Computed properties of Ga5AlN3As3 (Pm)

Ga5AlN3As3 was derived from Ga5AlP3As3 (Pm; itself made from GaAs by substitution) by replacing P by N.

Structure relaxed by PBEsol in our DFT code. Relaxed separately: the machine-learned potential PET-MAD-S 1.6.

Computing times, on virtual CPUs of a shared Intel Xeon (Granite Rapids) server
Method | k-points | One run
PBEsol (our DFT code) | 4×7×3 | 2.5 min on 1 CPU
SCAN (VASP) | 4×7×3 | not given
HSE03 (our DFT code) | 2×4×2 | 6.6 min on 2 CPUs
PET-MAD-S 1.6 | n/a | under 1 s on 1 CPU
One run is the wall time to compute the 12-atom cell from scratch, at fixed geometry with those k-points, plus any analysis of its bands, orbitals and charges, which differs between methods.

The hardness isn't simulated, but is estimated as 0.151 times the shear modulus, by Teter's empirical rule. In tests on known covalent crystals, that was typically within 20% of the measured hardness, and at times 50% off. It leaves out the hardening of real samples by alloying, dopants and other defects.

Property | PBEsol | PET-MAD-S 1.6
Formation energy (eV/atom) | −0.209 | −0.299
Volume per atom (Å³) | 16.24 | 16.35
Bulk modulus (GPa) | 106 | 106
Vickers hardness estimate (GPa) | 7.8 | 8.6
Shear modulus (GPa) | 51 | 57
Debye temperature from elasticity (K) | 402 | 422

It has no band gap in PBEsol.

At 0 K, PBEsol finds no imaginary vibration at the zone centre.

Monoclinic, Pm (No. 6), with a = 6.213 Å, b = 3.561 Å, c = 8.810 Å, β = 90.4°
Al 1b (0.448, 1/2, 0.976)
N 1a (0.672, 0, 0.583), 1a (0.000, 0, 0.252), 1a (0.336, 0, 0.920)
Ga 1a (0.031, 0, 0.020), 1b (0.136, 1/2, 0.316), 1a (0.375, 0, 0.683), 1a (0.703, 0, 0.352), 1b (0.804, 1/2, 0.651)
As 1b (0.501, 1/2, 0.244), 1b (0.824, 1/2, 0.919), 1b (0.170, 1/2, 0.584)

Al has 2 As at 2.38 to 2.39 and 2 N at 1.97 Å; Ga has 2 As at 2.35 to 2.38 and 2 N at 2.04 to 2.10 Å.